Relaxed structures: Ca7Sn2GeN2

One point defect at a time was put into Ca7Sn2GeN2: Sn-on-Ca antisite (site 1 of 4); Ca vacancy (site 2 of 4); Ca vacancy (site 3 of 4). The perfect cell has 24 atoms. Its lattice was held, and the atoms relaxed.

Ca7Sn2GeN2 (Cmmm), relaxed in r2SCAN:
{"group": "Cmmm", "cell": {"a": 4.798, "b": 23.955, "c": 4.89}, "sites": [["Ca", "2a", 0, 0, 0], ["Ca", "4i", 0, 0.1966, 0], ["Ca", "4i", 0, 0.4052, 0], ["Ca", "4j", 0, 0.091, 0.5], ["Ge", "2c", 0, 0.5, 0.5], ["N", "4i", 0, 0.1018, 0], ["Sn", "4j", 0, 0.2915, 0.5]]}

Ca7Sn2GeN2 (Cmmm), relaxed in PBEsol:
{"group": "Cmmm", "cell": {"a": 4.762, "b": 23.696, "c": 4.848}, "sites": [["Ca", "2a", 0, 0, 0], ["Ca", "4i", 0, 0.1971, 0], ["Ca", "4i", 0, 0.4049, 0], ["Ca", "4j", 0, 0.0918, 0.5], ["Ge", "2c", 0, 0.5, 0.5], ["N", "4i", 0, 0.1021, 0], ["Sn", "4j", 0, 0.2922, 0.5]]}

A neutral Sn-on-Ca antisite (site 1 of 4) in Ca7Sn2GeN2 (Cmmm), 24-atom cell, relaxed in r2SCAN:
24
Lattice="-4.7978 0 4.8898 4.7978 0 4.8898 2.3989 11.9776 0" pbc="T T T"
Ca -0.01 2.142 2.427
Sn 2.422 4.983 2.432
Ca 2.38 9.854 2.398
Sn 0.02 6.964 2.466
Ge -2.545 0.009 2.614
Sn -4.522 0.055 4.887
Ca 2.424 2.006 4.887
N 0.024 2.401 4.887
Ca -2.392 2.469 4.887
N 4.821 2.501 4.887
Ca 0.14 4.686 4.887
Ca 4.695 4.723 4.887
Ca -2.481 7.189 4.887
Ca 2.512 7.322 4.887
N -2.39 9.403 4.887
Ca -0.021 9.528 4.887
N 2.417 9.591 4.887
Ca 4.836 9.964 4.887
Ca 2.128 11.974 4.887
Ge -2.545 0.009 7.159
Ca -0.01 2.142 7.347
Sn 2.422 4.983 7.342
Sn 0.02 6.964 7.308
Ca 2.38 9.854 7.375

A neutral Sn-on-Ca antisite (site 1 of 4) in Ca7Sn2GeN2 (Cmmm), 24-atom cell, relaxed in PBEsol:
24
Lattice="-4.7624 0 4.8483 4.7624 0 4.8483 2.3812 11.8479 0" pbc="T T T"
Ca -0.009 2.134 2.401
Sn 2.398 4.919 2.413
Sn 0.016 6.915 2.443
Ca 2.368 9.72 2.389
Ge -2.507 0.003 2.566
Sn -4.531 0.019 4.845
Ca -0.222 -0.001 4.845
Ca 2.403 2.03 4.845
Ca -2.381 2.408 4.845
N 0.019 2.383 4.845
N 4.779 2.49 4.845
Ca 0.111 4.647 4.845
Ca 4.678 4.691 4.845
Ca -2.447 7.117 4.845
Ca 2.472 7.222 4.845
N -2.37 9.32 4.845
Ca -0.012 9.45 4.845
N 2.397 9.475 4.845
Ca 4.791 9.81 4.845
Ge -2.507 0.003 7.125
Sn 0.016 6.915 7.248
Ca -0.009 2.134 7.289
Sn 2.398 4.919 7.277
Ca 2.368 9.72 7.301

A neutral Ca vacancy (site 2 of 4) in Ca7Sn2GeN2 (Cmmm), 24-atom cell, relaxed in r2SCAN:
23
Lattice="-4.7978 0 4.8898 4.7978 0 4.8898 2.3989 11.9776 0" pbc="T T T"
Sn 2.411 5.015 2.433
Sn 0.005 6.938 2.44
Ca 2.397 9.746 2.439
Ca -0.013 2.305 2.515
Ge 4.796 11.967 2.451
Ca 4.691 0.077 4.89
N -0.002 2.221 4.89
Ca -2.332 2.361 4.89
Ca 2.306 2.516 4.89
N 4.785 2.483 4.89
Ca 4.828 4.733 4.89
Ca -2.238 7.209 4.89
Ca 2.244 7.186 4.89
N -2.387 9.502 4.89
N 2.386 9.463 4.89
Ca 4.801 9.544 4.89
Ca -0.003 9.801 4.89
Ca 2.51 11.948 4.89
Ca -0.013 2.305 7.265
Sn 2.411 5.015 7.346
Sn 0.005 6.938 7.34
Ca 2.397 9.746 7.341
Ge 4.796 11.967 7.329

A neutral Ca vacancy (site 2 of 4) in Ca7Sn2GeN2 (Cmmm), 24-atom cell, relaxed in PBEsol:
23
Lattice="-4.7624 0 4.8483 4.7624 0 4.8483 2.3812 11.8479 0" pbc="T T T"
Sn 2.393 4.949 2.411
Sn 0.004 6.879 2.423
Ca 2.379 9.618 2.419
Ge 4.761 11.844 2.429
Ca -0.01 2.306 2.491
Ca 4.672 0.072 4.848
N -0.002 2.207 4.848
Ca -2.317 2.357 4.848
Ca 2.295 2.485 4.848
N 4.752 2.463 4.848
Ca 4.787 4.7 4.848
Ca -2.228 7.116 4.848
Ca 2.232 7.091 4.848
N -2.37 9.393 4.848
N 2.369 9.352 4.848
Ca 4.765 9.437 4.848
Ca -0.003 9.667 4.848
Ca 2.475 11.819 4.848
Ca -0.01 2.306 7.205
Sn 2.393 4.949 7.285
Sn 0.004 6.879 7.274
Ca 2.379 9.618 7.278
Ge 4.761 11.844 7.267

A neutral Ca vacancy (site 3 of 4) in Ca7Sn2GeN2 (Cmmm), 24-atom cell, relaxed in r2SCAN:
23
Lattice="-4.7978 0 4.8898 4.7978 0 4.8898 2.3989 11.9776 0" pbc="T T T"
Ca -0.002 2.13 2.444
Sn 2.395 4.981 2.424
Sn -0.003 6.937 2.378
Ca 2.415 9.785 2.44
Ge 2.4 0.089 2.47
Ca 2.398 2.04 4.89
Ca -2.401 2.435 4.89
N -0.014 2.41 4.89
N 4.808 2.419 4.89
Ca 0.09 4.653 4.89
Ca 4.698 4.677 4.89
Ca -2.219 7.404 4.89
Ca 2.206 7.429 4.89
N -2.538 9.574 4.89
N 2.549 9.583 4.89
Ca 4.803 9.927 4.89
Ca -1.958 11.821 4.89
Ca 1.952 11.817 4.89
Ge 2.4 0.089 7.309
Ca -0.002 2.13 7.335
Ca 2.415 9.785 7.34
Sn 2.395 4.981 7.355
Sn -0.003 6.937 7.401

A neutral Ca vacancy (site 3 of 4) in Ca7Sn2GeN2 (Cmmm), 24-atom cell, relaxed in PBEsol:
23
Lattice="-4.7624 0 4.8483 4.7624 0 4.8483 2.3812 11.8479 0" pbc="T T T"
Sn -0.002 6.88 2.349
Ca -0.002 2.132 2.423
Sn 2.378 4.911 2.407
Ca 2.396 9.658 2.42
Ge 2.382 0.086 2.457
Ca 2.38 2.046 4.848
Ca -2.384 2.414 4.848
N -0.013 2.389 4.848
N 4.772 2.397 4.848
Ca 0.083 4.621 4.848
Ca 4.671 4.643 4.848
Ca -2.196 7.303 4.848
Ca 2.183 7.326 4.848
N -2.514 9.461 4.848
N 2.525 9.47 4.848
Ca 4.768 9.782 4.848
Ca -1.962 11.699 4.848
Ca 1.957 11.696 4.848
Ge 2.382 0.086 7.24
Ca -0.002 2.132 7.273
Sn 2.378 4.911 7.29
Sn -0.002 6.88 7.348
Ca 2.396 9.658 7.277
